Tetragonal Sc4Cu4O4SSe3 from first principles

Sc4Cu4O4SSe3 was derived from La4Cu4O4SSe3 (P4mm) by replacing La by Sc.

How was it computed?
We optimised the atoms and lattice with plane-wave PBEsol in our DFT code, keeping the symmetry. We then ran the hybrid HSE06 (VASP) on the result.

Computing times, on virtual CPUs of a shared AMD EPYC server
Method | k-points | One run
PBEsol (our DFT code) | 5×5×3 | 46 s on 1 CPU
r2SCAN (our DFT code) | 5×5×3 | 76 s on 1 CPU
TASK (VASP) | 5×5×3 | not given
HSE06 (VASP) | 3×3×2 | not given
DD-RSH-CAM+SOC (our DFT code) | 3×3×2 | 11 min on 4 CPUs
One run is the wall time to compute the 16-atom cell from scratch, at fixed geometry with those k-points, plus any analysis of its bands, orbitals and charges, which differs between methods. One run of DD-RSH-CAM+SOC (our DFT code) leaves out the run for its permittivity.

The formation energy's elemental references include the S8 molecule. For the thermal conductivity, force constants were fitted to randomly displaced supercells, with k-meshes of their own, for the phonons' Boltzmann equation with three-phonon, four-phonon and isotope scattering. The crystal is perfect, ordered and at its 0 K volume, and conduction and scattering by electrons are left out. With PBEsol, half of about 90 measured crystals came within a fifth and nine in ten within a factor of 1.7, not counting the softest and most anharmonic, for which no value is given. Heat that tunnels between modes is added, by Wigner's formula. A random alloy can conduct several times less than an ordered one, and tens of times less if its masses differ widely.

Where are the atoms?
data_Sc4Cu4O4SSe3
_symmetry_space_group_name_H-M 'P4mm'
_symmetry_Int_Tables_number 99
_cell_length_a 5.151
_cell_length_b 5.151
_cell_length_c 8.475
_cell_angle_alpha 90
_cell_angle_beta 90
_cell_angle_gamma 90
loop_
_atom_site_label
_atom_site_fract_x
_atom_site_fract_y
_atom_site_fract_z
O1 0.2504 0.2504 0.1465
S1 0.5 0.5 0.4539
Cu1 0.2537 0.2537 0.6352
Se1 0 0 0.4459
Se2 0 0.5 0.837
Sc1 0 0 0.0275
Sc2 0.5 0.5 0.0278
Sc3 0 0.5 0.2652

What does the calculation predict?
Method | Band gap (eV) | Formation energy (eV/atom) | Volume per atom (Å³) | Mean lattice thermal conductivity at 300 K (W/(m K))
PBEsol | 1.31 | −1.897 | 14.06 | 2.19
HSE06 | 2.43 | n/a | n/a | n/a

In PBEsol the gap is nearly direct; the valence edge is mainly Se p and Cu d; the conduction edge is mainly Sc d.

What is known of its stability?
At 0 K, PBEsol finds no imaginary vibration at the zone centre, though the machine-learned potential PET-OMAD-S finds a vibration that is very soft or unstable.